Relaxed structures: ICl

In ICl, a fraction x of the I atoms was replaced by Br. Every composition used one cell of 8 atoms with 4 of these sites, and the atoms and the lattice relaxed.

ICl (Cm), relaxed in rVV10 (our DFT code):
{"group": "Cm", "cell": {"a": 8.792, "b": 7.003, "c": 6.221, "beta": 129.58}, "sites": [["Cl", "2a", 0.1634, 0.5, 0.8507], ["Cl", "2a", 0.3662, 0, 0.1229], ["I", "2a", 0.1919, 0, 0.5864], ["I", "2a", 0.4948, 0.5, 0.9911]]}

ICl (Cm), relaxed in LDA (VASP):
{"group": "Cm", "cell": {"a": 8.503, "b": 6.75, "c": 5.997, "beta": 128.95}, "sites": [["Cl", "2a", 0.1336, 0.5, 0.8751], ["Cl", "2a", 0.3377, 0, 0.1499], ["I", "2a", 0.0039, 0, 0.0107], ["I", "2a", 0.307, 0.5, 0.4134]]}

ICl (Cm), relaxed in r2SCAN+D3(BJ) (VASP):
{"group": "Cm", "cell": {"a": 8.758, "b": 7.07, "c": 6.075, "beta": 127.61}, "sites": [["Cl", "2a", 0.181, 0.5, 0.877], ["Cl", "2a", 0.3519, 0, 0.1058], ["I", "2a", 0.1887, 0, 0.5778], ["I", "2a", 0.4947, 0.5, 0.9903]]}

ICl (Cm), relaxed in HSE06+D3(BJ) (our DFT code):
{"group": "Cm", "cell": {"a": 8.737, "b": 7.02, "c": 6.027, "beta": 128.29}, "sites": [["Cl", "2a", 0.1804, 0.5, 0.8737], ["Cl", "2a", 0.3536, 0, 0.1076], ["I", "2a", 0.1904, 0, 0.5833], ["I", "2a", 0.492, 0.5, 0.9863]]}

I3BrCl4 (Pm), relaxed in r2SCAN+D3(BJ) (VASP):
{"group": "Pm", "cell": {"a": 6.105, "b": 7.097, "c": 6.675, "beta": 95.16}, "sites": [["Br", "1b", 0.0095, 0.5, 0.0253], ["Cl", "1a", 0.253, 0, 0.127], ["Cl", "1a", 0.6915, 0, 0.8245], ["Cl", "1b", 0.1787, 0.5, 0.3321], ["Cl", "1b", 0.7439, 0.5, 0.6473], ["I", "1a", 0.4943, 0, 0.4993], ["I", "1a", 0.8934, 0, 0.301], ["I", "1b", 0.4037, 0.5, 0.8094]]}

I3BrCl4 (Pm), relaxed in HSE06+D3(BJ) (our DFT code):
{"group": "Pm", "cell": {"a": 6.079, "b": 7.071, "c": 6.655, "beta": 94.57}, "sites": [["Br", "1b", 0.0078, 0.5, 0.0307], ["Cl", "1a", 0.2513, 0, 0.1283], ["Cl", "1a", 0.6905, 0, 0.8206], ["Cl", "1b", 0.1758, 0.5, 0.3304], ["Cl", "1b", 0.7443, 0.5, 0.647], ["I", "1a", 0.4939, 0, 0.5004], ["I", "1a", 0.8956, 0, 0.2984], ["I", "1b", 0.4086, 0.5, 0.8101]]}

IBrCl2 (Cm), relaxed in rVV10 (our DFT code):
{"group": "Cm", "cell": {"a": 8.768, "b": 7.018, "c": 5.858, "beta": 131.62}, "sites": [["Br", "2a", 0.4888, 0.5, 0.0095], ["Cl", "2a", 0.2718, 0, 0.8575], ["Cl", "2a", 0.3075, 0.5, 0.1922], ["I", "2a", 0.0987, 0.5, 0.3899]]}

IBrCl2 (Cm), relaxed in LDA (VASP):
{"group": "Cm", "cell": {"a": 8.493, "b": 6.758, "c": 5.657, "beta": 131.59}, "sites": [["Br", "2a", 0.4908, 0.5, 0.971], ["Cl", "2a", 0.268, 0, 0.6839], ["Cl", "2a", 0.3062, 0.5, 0.4199], ["I", "2a", 0.1003, 0.5, 0.8084]]}

IBrCl2 (Cm), relaxed in r2SCAN+D3(BJ) (VASP) (doubtful: this method may have relaxed the cell to another structure than the given one):
{"group": "Cm", "cell": {"a": 8.57, "b": 7.128, "c": 5.561, "beta": 127.49}, "sites": [["Br", "2a", 0.4745, 0.5, 0.9491], ["Cl", "2a", 0.2916, 0.5, 0.3806], ["Cl", "2a", 0.2958, 0, 0.7398], ["I", "2a", 0.1033, 0.5, 0.8135]]}

IBrCl2 (Cm), relaxed in HSE06+D3(BJ) (our DFT code) (doubtful: this method may have relaxed the cell to another structure than the given one):
{"group": "Cm", "cell": {"a": 8.517, "b": 7.106, "c": 6.221, "beta": 132.93}, "sites": [["Br", "2a", 0.0232, 0, 0.014], ["Cl", "2a", 0.1197, 0.5, 0.8828], ["Cl", "2a", 0.3417, 0, 0.1656], ["I", "2a", 0.2976, 0.5, 0.3866]]}

IBr3Cl4 (Pm), relaxed in r2SCAN+D3(BJ) (VASP):
{"group": "Pm", "cell": {"a": 6.079, "b": 7.04, "c": 6.156, "beta": 92.03}, "sites": [["Br", "1a", 0.9683, 0, 0.0051], ["Br", "1b", 0.4835, 0.5, 0.4791], ["Br", "1b", 0.7068, 0.5, 0.0744], ["Cl", "1a", 0.3966, 0, 0.2699], ["Cl", "1a", 0.635, 0, 0.8258], ["Cl", "1b", 0.1596, 0.5, 0.3114], ["Cl", "1b", 0.8781, 0.5, 0.7617], ["I", "1a", 0.2061, 0, 0.6047]]}

IBr3Cl4 (Pm), relaxed in HSE06+D3(BJ) (our DFT code):
{"group": "Pm", "cell": {"a": 6.116, "b": 7.08, "c": 6.246, "beta": 92.62}, "sites": [["Br", "1a", 0.5225, 0, 0.5189], ["Br", "1a", 0.9323, 0, 0.291], ["Br", "1b", 0.9908, 0.5, 0.0318], ["Cl", "1a", 0.2381, 0, 0.125], ["Cl", "1a", 0.6887, 0, 0.8307], ["Cl", "1b", 0.1639, 0.5, 0.345], ["Cl", "1b", 0.7338, 0.5, 0.6237], ["I", "1b", 0.3978, 0.5, 0.7998]]}

BrCl (Cm), relaxed in rVV10 (our DFT code) (doubtful):
{"group": "Cm", "cell": {"a": 8.433, "b": 6.886, "c": 5.95, "beta": 133.4}, "sites": [["Br", "2a", 0.204, 0, 0.6113], ["Br", "2a", 0.4824, 0.5, 0.9838], ["Cl", "2a", 0.1509, 0.5, 0.8306], ["Cl", "2a", 0.379, 0, 0.1253]]}

BrCl (Cm), relaxed in r2SCAN+D3(BJ) (VASP):
{"group": "Cm", "cell": {"a": 8.427, "b": 6.958, "c": 5.887, "beta": 132.79}, "sites": [["Br", "2a", 0.0224, 0, 0.0201], ["Br", "2a", 0.2956, 0.5, 0.3846], ["Cl", "2a", 0.1258, 0.5, 0.8851], ["Cl", "2a", 0.3384, 0, 0.1592]]}

BrCl (Cm), relaxed in HSE06+D3(BJ) (our DFT code):
{"group": "Cm", "cell": {"a": 8.549, "b": 7.053, "c": 5.964, "beta": 133.19}, "sites": [["Br", "2a", 0.0271, 0, 0.0247], ["Br", "2a", 0.2931, 0.5, 0.3752], ["Cl", "2a", 0.1283, 0.5, 0.891], ["Cl", "2a", 0.3337, 0, 0.1581]]}

BrCl (Cm), relaxed in LDA (CP2K):
{"group": "Cm", "cell": {"a": 8.211, "b": 6.616, "c": 5.84, "beta": 134.5}, "sites": [["Br", "2a", 0.0183, 0, 0.0216], ["Br", "2a", 0.2914, 0.5, 0.385], ["Cl", "2a", 0.1098, 0.5, 0.8587], ["Cl", "2a", 0.3627, 0, 0.1837]]}
